Relaxed structures: Ti2V4TaNbSi8

A uniaxial stress strained Ti2V4TaNbSi8 along [100]. Positive strain is tensile. Indices refer to the conventional cell of the ordered crystal (Amm2). The atoms and the rest of the lattice relaxed, so that the only stress is the imposed one.

Ti2V4TaNbSi8 (Amm2), relaxed in r2SCAN (VASP) (doubtful: it relaxed to a cell whose proportions differ from the given one's by over 8%):
{"group": "Amm2", "cell": {"a": 7.495, "b": 6.809, "c": 8.82}, "sites": [["Nb", "2b", 0.5, 0, 0.4896], ["Si", "4c", 0.2484, 0, 0.7216], ["Si", "4c", 0.2489, 0, 0.2199], ["Si", "8f", 0.2441, 0.2499, 0.9523], ["Ta", "2b", 0.5, 0, 0.9888], ["Ti", "2a", 0, 0, 0.4891], ["Ti", "2a", 0, 0, 0.9886], ["V", "4d", 0, 0.2497, 0.2352], ["V", "4e", 0.5, 0.2498, 0.7378]]}

Ti2V4TaNbSi8 (Amm2), -0.8% uniaxial strain along [100], relaxed in PBEsol (VASP):
{"group": "Amm2", "cell": {"a": 7.9, "b": 6.08, "c": 9.331}, "sites": [["Nb", "2b", 0.5, 0, 0.5109], ["Si", "4c", 0.2473, 0, 0.697], ["Si", "4c", 0.2475, 0, 0.1983], ["Si", "8f", 0.2468, 0.2497, 0.9312], ["Ta", "2b", 0.5, 0, 0.0111], ["Ti", "2a", 0, 0, 0.0107], ["Ti", "2a", 0, 0, 0.5102], ["V", "4d", 0, 0.2498, 0.7589], ["V", "4e", 0.5, 0.2495, 0.7589]]}

Ti2V4TaNbSi8 (Amm2), -1.6% uniaxial strain along [100], relaxed in PBEsol (VASP):
{"group": "Amm2", "cell": {"a": 7.836, "b": 6.211, "c": 9.198}, "sites": [["Nb", "2b", 0.5, 0, 0.5075], ["Si", "4c", 0.2472, 0, 0.7], ["Si", "4c", 0.2475, 0, 0.2013], ["Si", "8f", 0.2463, 0.2497, 0.9346], ["Ta", "2b", 0.5, 0, 0.0076], ["Ti", "2a", 0, 0, 0.0073], ["Ti", "2a", 0, 0, 0.5067], ["V", "4d", 0, 0.2498, 0.7558], ["V", "4e", 0.5, 0.2494, 0.7562]]}

Ti2V4TaNbSi8 (Amm2), -2.4% uniaxial strain along [100], relaxed in PBEsol (VASP):
{"group": "Amm2", "cell": {"a": 7.772, "b": 6.303, "c": 9.124}, "sites": [["Nb", "2b", 0.5, 0, 0.5048], ["Si", "4c", 0.2473, 0, 0.7025], ["Si", "4c", 0.2477, 0, 0.2038], ["Si", "8f", 0.2461, 0.2498, 0.9371], ["Ta", "2b", 0.5, 0, 0.005], ["Ti", "2a", 0, 0, 0.0047], ["Ti", "2a", 0, 0, 0.5042], ["V", "4d", 0, 0.2498, 0.7533], ["V", "4e", 0.5, 0.2494, 0.7539]]}

Ti2V4TaNbSi8 (Amm2), -2.4% uniaxial strain along [100], relaxed in r2SCAN (VASP) (doubtful: it relaxed to a cell whose proportions differ from the given one's by over 8%):
{"group": "Amm2", "cell": {"a": 7.555, "b": 6.757, "c": 8.836}, "sites": [["Nb", "2b", 0.5, 0, 0.4913], ["Si", "4c", 0.2483, 0, 0.7198], ["Si", "4c", 0.2489, 0, 0.2183], ["Si", "8f", 0.2445, 0.2499, 0.95], ["Ta", "2b", 0.5, 0, 0.9906], ["Ti", "2a", 0, 0, 0.4909], ["Ti", "2a", 0, 0, 0.9905], ["V", "4d", 0, 0.2498, 0.2375], ["V", "4e", 0.5, 0.2497, 0.7399]]}

Ti2V4TaNbSi8 (Amm2), -2.4% uniaxial strain along [100], other dimensions held, relaxed in PBEsol (VASP):
{"group": "Amm2", "cell": {"a": 7.772, "b": 5.994, "c": 9.4}, "sites": [["Nb", "2b", 0.5, 0, 0.5119], ["Si", "4c", 0.2472, 0, 0.6965], ["Si", "4c", 0.2474, 0, 0.1978], ["Si", "8f", 0.2464, 0.2497, 0.9299], ["Ta", "2b", 0.5, 0, 0.0123], ["Ti", "2a", 0, 0, 0.0121], ["Ti", "2a", 0, 0, 0.5116], ["V", "4d", 0, 0.2497, 0.7595], ["V", "4e", 0.5, 0.2495, 0.7596]]}
